Au3In2Sn3 (Pm)

The starting structure is that of Au3In (Pmmn), with half of the Au replaced by Sn in one ordered arrangement.

Method
We optimised the atoms and lattice with plane-wave PBE in VASP, keeping the symmetry.

Computing times, on virtual CPUs of a shared server
Method | k-points | One run
PBE (VASP) | 5×9×5 | 5.4 min on 1 CPU
One run is the wall time to compute the 8-atom cell from scratch, at fixed geometry with those k-points, plus any analysis of its bands, orbitals and charges, which differs between methods.

The density of states is a broadened average over interpolated bands, and can be 20% or more from the value at the Fermi level itself.

Structure
data_Au3In2Sn3
_symmetry_space_group_name_H-M 'Pm'
_symmetry_Int_Tables_number 6
_cell_length_a 6.832
_cell_length_b 3.957
_cell_length_c 7.597
_cell_angle_alpha 90
_cell_angle_beta 103.21
_cell_angle_gamma 90
loop_
_atom_site_label
_atom_site_fract_x
_atom_site_fract_y
_atom_site_fract_z
In1 0.66 0.5 0.4532
In2 0.3597 0 0.1393
Sn1 0.9557 0 0.2811
Sn2 0.7417 0 0.8031
Sn3 0.272 0.5 0.7524
Au1 0.3523 0 0.5163
Au2 0.6246 0.5 0.0486
Au3 0.034 0.5 0.0059

Properties
Property | PBE
Formation energy (eV/atom) | −0.102
Volume per atom (Å³) | 24.99
Density of states at E_F (states/eV per atom) | 0.43

It has no band gap in PBE. The machine-learned potential PET-OMAD-S has no result, as it relaxes the parent to another structure.